Trigonal Cs4HfZrI12 from first principles

The starting structure is that of Cs2HfI6 (Fm-3m), with half of the Hf replaced by Zr in one ordered arrangement.

How was it computed?
The DFT code relaxed the cell in PBEsol, with the DFT code's soft PAW datasets, plane waves to 420 eV, Gaussian smearing of 0.02 eV. A copy was also relaxed with the machine-learned potential PET-OMat-S.

Computing times, on virtual CPUs of a shared Intel Xeon (Granite Rapids) server
Method | k-points | One run
PBEsol | 3×3×3 | 2 min on 2 CPUs
PET-OMat-S | n/a | under 1 s on 1 CPU
One run is the wall time to compute the 18-atom cell from scratch, at fixed geometry with those k-points, plus any analysis of its bands, orbitals and charges, which differs between methods.

Spin-orbit coupling is left out of the properties listed below, though the crystal holds I. The formation energy's elemental references include the I2 molecule.

What does the calculation predict?
Property | PBEsol | PET-OMat-S
Band gap (eV) | 1.74 | n/a
Formation energy (eV/atom) | −1.473 | −1.407
Volume per atom (Å³) | 42.59 | 48.20
Bulk modulus (GPa) | 11 | n/a
Shear modulus (GPa) | 6 | n/a
Debye temperature from elasticity (K) | 104 | n/a

In PBEsol the gap is nearly direct; the valence edge is mainly I p; the conduction edge is mainly Zr d.

What is known of its stability?
At 0 K, PBEsol finds no imaginary vibration at the zone centre, though PET-OMat-S finds a vibration that is very soft or unstable.

Where are the atoms?
data_Cs4HfZrI12
_symmetry_space_group_name_H-M 'R-3m'
_symmetry_Int_Tables_number 166
_cell_length_a 8.159
_cell_length_b 8.159
_cell_length_c 39.893
_cell_angle_alpha 90
_cell_angle_beta 90
_cell_angle_gamma 120
loop_
_atom_site_label
_atom_site_fract_x
_atom_site_fract_y
_atom_site_fract_z
Zr1 0 0 0.5
I1 0.0045 0.5022 0.1255
I2 0.3269 0.1634 0.0409
Cs1 0 0 0.3749
Cs2 0 0 0.1251
Hf1 0 0 0

Hf has 6 I at 2.83 Å; Zr has 6 I at 2.85 Å.